Relaxed structures: Bi2Sb2Se3Te3

One point defect at a time was put into Bi2Sb2Se3Te3: Se vacancy (site 2 of 3); Sb vacancy (site 2 of 2); Bi interstitial. The perfect cell has 30 atoms. Its lattice was held, and the atoms relaxed.

Bi2Sb2Se3Te3 (Cm), relaxed in rVV10:
{"group": "Cm", "cell": {"a": 7.464, "b": 4.31, "c": 20.048, "beta": 97.13}, "sites": [["Bi", "2a", 0.2999, 0.5, 0.399], ["Bi", "2a", 0.3046, 0, 0.9116], ["Sb", "2a", 0.1949, 0, 0.5871], ["Sb", "2a", 0.1995, 0.5, 0.0994], ["Se", "2a", 0.0024, 0, 0.0065], ["Se", "2a", 0.1071, 0, 0.3209], ["Se", "2a", 0.4981, 0, 0.4944], ["Te", "2a", 0.1069, 0.5, 0.8194], ["Te", "2a", 0.3912, 0.5, 0.6749], ["Te", "2a", 0.3955, 0, 0.1868]]}

A neutral Se vacancy (site 2 of 3) in Bi2Sb2Se3Te3 (Cm), 30-atom cell, relaxed in r2SCAN+D3(BJ):
29
Lattice="-6.3156 -3.6463 0 6.3156 -3.6463 0 2.1052 1.2154 20.1025" pbc="T T T"
Bi -4.246 -2.457 1.738
Bi -0.026 -2.446 1.734
Bi 4.17 -2.449 1.738
Te -0.035 -4.883 3.548
Te 4.174 -4.881 3.548
Te 2.065 -1.239 3.54
Te -2.123 -3.656 6.582
Te 2.103 -3.653 6.681
Te 6.309 -3.645 6.681
Sb -4.167 -2.674 8.282
Sb 4.022 -2.271 8.282
Sb 0.495 -2.145 8.492
Se 0.024 -4.848 10.208
Se 4.234 -4.847 10.208
Bi 2.142 -3.756 11.974
Bi -1.974 -3.57 11.955
Bi 6.239 -3.56 11.974
Se 2.126 -5.975 13.525
Se -0.067 -2.469 13.521
Se 4.309 -2.464 13.525
Te 2.067 -1.237 16.447
Te -0.03 -4.88 16.462
Te 4.179 -4.879 16.462
Sb -2.129 -3.66 18.181
Sb 2.071 -3.671 18.16
Sb 6.277 -3.663 18.16
Se -0.047 -2.458 19.966
Se 4.177 -2.445 19.975
Se 2.076 1.194 19.975

A neutral Se vacancy (site 2 of 3) in Bi2Sb2Se3Te3 (Cm), 30-atom cell, relaxed in rVV10:
29
Lattice="-6.4643 -3.7322 0 6.4643 -3.7322 0 2.1548 1.2441 19.8928" pbc="T T T"
Bi -4.31 -2.497 1.775
Bi 0.005 -2.485 1.762
Bi 4.302 -2.484 1.775
Te -0.003 -4.977 3.608
Te -2.158 -1.246 3.608
Te 2.156 -1.244 3.628
Te 2.154 -3.759 6.543
Te -2.146 -3.727 6.503
Te 6.44 -3.72 6.543
Sb -4.308 -2.697 8.25
Sb 4.13 -2.382 8.25
Sb 0.19 -2.379 8.275
Se 0.003 -4.98 10.071
Se 4.308 -4.972 10.071
Bi 2.159 -3.788 11.871
Bi -2.091 -3.695 11.883
Bi 6.418 -3.701 11.871
Se 2.155 -6.171 13.433
Se 4.353 -2.513 13.433
Se -0.031 -2.506 13.453
Te -0.003 -4.977 16.177
Te -2.157 -1.246 16.177
Te 2.151 -1.246 16.164
Sb -2.151 -3.73 17.927
Sb 2.152 -3.739 17.903
Sb 6.457 -3.731 17.903
Se -4.309 -2.494 19.771
Se -0.003 -2.49 19.771
Se 4.304 -2.485 19.771

A neutral Sb vacancy (site 2 of 2) in Bi2Sb2Se3Te3 (Cm), 30-atom cell, relaxed in r2SCAN+D3(BJ):
29
Lattice="-6.3156 -3.6463 0 6.3156 -3.6463 0 2.1052 1.2154 20.1025" pbc="T T T"
Bi -4.193 -2.421 1.747
Bi 0.014 -2.424 1.767
Bi 4.224 -2.422 1.767
Te 0.033 -4.865 3.579
Te -2.11 -1.218 3.591
Te 2.119 -1.186 3.579
Te -0.127 -0.073 6.744
Te -2.05 -3.705 6.755
Te 2.082 -3.57 6.755
Sb -0.029 -2.452 8.321
Sb 4.178 -2.445 8.321
Se -0.038 -4.862 10.149
Se -2.07 -1.195 10.146
Se 2.086 -1.248 10.149
Bi -2.089 -3.666 11.949
Bi 2.096 -3.623 11.949
Bi -0.016 -0.009 11.956
Se -4.2 -2.425 13.496
Se 0.001 -2.444 13.535
Se 4.199 -2.424 13.535
Te 0.01 -4.856 16.426
Te -2.095 -1.21 16.413
Te 2.115 -1.21 16.426
Sb -2.091 -3.639 18.138
Sb 2.119 -3.638 18.138
Sb 0.015 0.008 18.147
Se -4.217 -2.435 19.969
Se 0.029 -2.44 19.974
Se 4.217 -2.401 19.974

A neutral Sb vacancy (site 2 of 2) in Bi2Sb2Se3Te3 (Cm), 30-atom cell, relaxed in rVV10:
29
Lattice="-6.4643 -3.7322 0 6.4643 -3.7322 0 2.1548 1.2441 19.8928" pbc="T T T"
Bi -4.302 -2.484 1.811
Bi 0.013 -2.483 1.817
Bi 4.321 -2.48 1.817
Te 0.014 -4.97 3.679
Te -2.145 -1.238 3.705
Te 2.167 -1.235 3.679
Te 2.124 -3.783 6.536
Te -2.214 -3.733 6.536
Te -0.054 -0.031 6.473
Sb -0.034 -2.504 8.118
Sb 4.279 -2.509 8.118
Se -0.038 -4.964 10.059
Se 2.147 -1.283 10.059
Se -2.096 -1.21 10.069
Bi -2.137 -3.748 11.858
Bi 2.15 -3.709 11.858
Bi -0.004 -0.003 11.878
Se -4.288 -2.475 13.504
Se 0.009 -2.494 13.495
Se 4.308 -2.478 13.495
Te 0.007 -4.971 16.139
Te -2.146 -1.239 16.128
Te 2.163 -1.241 16.139
Sb -2.136 -3.728 17.875
Sb 2.168 -3.718 17.875
Sb 0.017 0.01 17.901
Se -4.318 -2.493 19.805
Se 0.024 -2.5 19.798
Se 4.311 -2.462 19.798
